Relaxed structures: HgZnSeTe

Superlattices of HgZnSeTe and HgZnSTe were built with (0001) interfaces. Each has n planes of Se and then n of S, and n was varied. Indices refer to the conventional cell of the ordered crystal (P3m1). Each stands free: its atoms and lattice relaxed, so the two kinds of layer share one in-plane lattice. The two pure crystals are given unstrained, in the same structure.

Hg2Zn2SeSTe2 (P3m1), 2 + 2 superlattice, relaxed in PBEsol (VASP):
{"group": "P3m1", "cell": {"a": 4.267, "c": 27.9}, "sites": [["Hg", "1c", "2/3", "1/3", 0.1219], ["Hg", "1c", "2/3", "1/3", 0.3669], ["Hg", "1c", "2/3", "1/3", 0.6222], ["Hg", "1c", "2/3", "1/3", 0.8771], ["S", "1b", "1/3", "2/3", 0.0921], ["S", "1b", "1/3", "2/3", 0.3374], ["Se", "1b", "1/3", "2/3", 0.5865], ["Se", "1b", "1/3", "2/3", 0.8412], ["Te", "1c", "2/3", "1/3", 0.2219], ["Te", "1c", "2/3", "1/3", 0.4672], ["Te", "1c", "2/3", "1/3", 0.7219], ["Te", "1c", "2/3", "1/3", 0.9767], ["Zn", "1b", "1/3", "2/3", 0.0093], ["Zn", "1b", "1/3", "2/3", 0.2544], ["Zn", "1b", "1/3", "2/3", 0.4992], ["Zn", "1b", "1/3", "2/3", 0.754]]}
